Relaxed structures: Ca2TiTaO6

In Ca2TiTaO6 at 12 GPa, every Ti atom was replaced by Ru or Bi. Each began in the structure of Ca2TiTaO6, and the atoms and the lattice relaxed at 12 GPa within its symmetry.

Ca2RuTaO6 (P4/mmm), at 12 GPa, spin-polarized, relaxed in PBEsol (VASP):
{"group": "P4/mmm", "cell": {"a": 3.873, "c": 7.712}, "sites": [["Ca", "2h", 0.5, 0.5, 0.2872], ["O", "2e", 0, 0.5, 0.5], ["O", "2f", 0, 0.5, 0], ["O", "2g", 0, 0, 0.2483], ["Ru", "1b", 0, 0, 0.5], ["Ta", "1a", 0, 0, 0]]}

Ca2BiTaO6 (P4/mmm), at 12 GPa, relaxed in PBEsol (VASP):
{"group": "P4/mmm", "cell": {"a": 4.088, "c": 8.151}, "sites": [["Bi", "1b", 0, 0, 0.5], ["Ca", "2h", 0.5, 0.5, 0.2432], ["O", "2e", 0, 0.5, 0.5], ["O", "2f", 0, 0.5, 0], ["O", "2g", 0, 0, 0.2322], ["Ta", "1a", 0, 0, 0]]}
